Crystal record: Ti2NiB2 (P4/mbm)

Ti2NiB2 was derived from Ti2RuB2 (P4/mbm) by replacing Ru by Ni.

Method
Structure relaxed by r2SCAN in our DFT code. Relaxed separately: PBEsol (our DFT code).

Computing times, on virtual CPUs of a shared AMD EPYC server
Method | k-points | One run
r2SCAN (our DFT code) | 6×6×10 | 42 s on 1 CPU
PBEsol (our DFT code) | 6×6×10 | 25 s on 1 CPU
rMS-RPBEl (VASP) | 6×6×10 | not given
TPSS (VASP) | 6×6×10 | not given
HSE06 (our DFT code) | 6×6×10 | 47 s on 6 CPUs
One run is the wall time to compute the 10-atom cell from scratch, at fixed geometry with those k-points, plus any analysis of its bands, orbitals and charges, which differs between methods.

The properties listed below are for a state with no moment on Ni. The resistivity is only the part that phonons cause in a perfect, ordered crystal, by the Boltzmann equation with harmonic phonons and no thermal expansion. In tests, half of 74 compounds measured 1.1 to 2 times r2SCAN's value, or 1.2 to 2.1 times PBEsol's, in part from their defects. A quarter measured more, carbides often several times as much, and a few about a third less than was computed. The mean over directions is the inverse of the mean conductivity, and is near a polycrystal's value.

Structure
data_Ti2NiB2
_symmetry_space_group_name_H-M 'P4/mbm'
_symmetry_Int_Tables_number 127
_cell_length_a 5.504
_cell_length_b 5.504
_cell_length_c 3.415
_cell_angle_alpha 90
_cell_angle_beta 90
_cell_angle_gamma 90
loop_
_atom_site_label
_atom_site_fract_x
_atom_site_fract_y
_atom_site_fract_z
B1 0.1177 0.3823 0.5
Ti1 0.3244 0.1756 0
Ni1 0 0 0.5

Properties
Property | r2SCAN | PBEsol
Formation energy (eV/atom) | −0.778 | −0.787
Volume per atom (Å³) | 10.34 | 10.17
Resistivity from phonons at 300 K (mean over directions), in μΩ cm | 48.4 | 45.3
Bulk modulus (GPa) | n/a | 231

It has no band gap in r2SCAN, and the states at the Fermi level are mainly Ti d and Ni d. It has none in HSE06 either.

Stability
At 0 K, r2SCAN finds no imaginary vibration in a supercell of 160 atoms.